Relaxed structures: AgP2VSe6

In AgP2VSe6, every Ag atom was replaced by Li or Cu. Each began in the structure of AgP2VSe6, and the atoms and the lattice relaxed within its symmetry.

AgP2VSe6 (C2), spin-polarized, relaxed in rev-vdW-DF2 (VASP):
{"group": "C2", "cell": {"a": 6.354, "b": 11.063, "c": 6.917, "beta": 107.13}, "sites": [["Ag", "2a", 0, 0.3327, 0], ["P", "4c", 0.0521, 0.0029, 0.1677], ["Se", "4c", 0.2207, 0.6628, 0.7449], ["Se", "4c", 0.2209, 0.8252, 0.2625], ["Se", "4c", 0.2408, 0.5221, 0.2532], ["V", "2a", 0, 0.6748, 0]]}
